Relaxed structures: PtMn

In PtMn, every Pt atom was replaced by Al, Rh or Pd. Each began in the structure of PtMn, and the atoms and the lattice relaxed within its symmetry.

PtMn (P4/mmm), spin-polarized, relaxed in MS2 (VASP) (doubtful: the run may have ended in a false, metastable or unconverged electronic or spin state):
{"group": "P4/mmm", "cell": {"a": 2.777, "c": 3.68}, "sites": [["Mn", "1a", 0, 0, 0], ["Pt", "1d", 0.5, 0.5, 0.5]]}

AlMn (P4/mmm), spin-polarized, not the ground state, relaxed in PBEsol (VASP):
{"group": "P4/mmm", "cell": {"a": 2.788, "c": 3.196}, "sites": [["Al", "1d", 0.5, 0.5, 0.5], ["Mn", "1a", 0, 0, 0]]}

AlMn (P4/mmm), spin-polarized, not the ground state, relaxed in MS2 (VASP):
{"group": "P4/mmm", "cell": {"a": 2.789, "c": 3.26}, "sites": [["Al", "1d", 0.5, 0.5, 0.5], ["Mn", "1a", 0, 0, 0]]}

PdMn (P4/mmm), spin-polarized, relaxed in MS2 (VASP) (doubtful: the run may have ended in a false, metastable or unconverged electronic or spin state):
{"group": "P4/mmm", "cell": {"a": 2.832, "c": 3.593}, "sites": [["Mn", "1a", 0, 0, 0], ["Pd", "1d", 0.5, 0.5, 0.5]]}

RhMn (P4/mmm), held on the lattice of PtMn, spin-polarized, relaxed in PBEsol (VASP):
{"group": "P4/mmm", "cell": {"a": 2.742, "c": 3.696}, "sites": [["Mn", "1a", 0, 0, 0], ["Rh", "1d", 0.5, 0.5, 0.5]]}

RhMn (P4/mmm), held on the lattice of PtMn, spin-polarized, relaxed in MS2 (VASP):
{"group": "P4/mmm", "cell": {"a": 2.777, "c": 3.68}, "sites": [["Mn", "1a", 0, 0, 0], ["Rh", "1d", 0.5, 0.5, 0.5]]}
